SnMoS2Se2 (R3m)

SnMoS2Se2 was modelled from WMoS2Se2 (R3m; itself made from WS2 by substitution) by replacing W by Sn.

How was it computed?
We optimised the atoms and lattice with plane-wave PBE+D3(BJ) in VASP, keeping the symmetry.

Computing times, on virtual CPUs of a shared server
Method | k-points | One run
PBE+D3(BJ) (VASP) | 12×12×12 | 2.4 min on 2 CPUs
r2SCAN+rVV10 (VASP) | 12×12×12 | 5.3 min on 4 CPUs
One run is the wall time to compute the 6-atom cell from scratch, at fixed geometry with those k-points, plus any analysis of its bands, orbitals and charges, which differs between methods.

The density of states is a broadened average over interpolated bands, and can be 20% or more from the value at the Fermi level itself. The formation energy's elemental references include the S8 molecule.

Where are the atoms?
data_SnMoS2Se2
_symmetry_space_group_name_H-M 'R3m'
_symmetry_Int_Tables_number 160
_cell_length_a 3.432
_cell_length_b 3.432
_cell_length_c 36.761
_cell_angle_alpha 90
_cell_angle_beta 90
_cell_angle_gamma 120
loop_
_atom_site_label
_atom_site_fract_x
_atom_site_fract_y
_atom_site_fract_z
S1 0 0 0.7156
S2 0 0 0.1231
Se1 0 0 0.6217
Se2 0 0 0.2074
Mo1 0 0 0.4961
Sn1 0 0 0.0049

What does the calculation predict?
Property | PBE+D3(BJ)
Formation energy (eV/atom) | −0.390
Volume per atom (Å³) | 20.83
Density of states at E_F (states/eV per atom) | 0.26

It has no band gap in PBE+D3(BJ).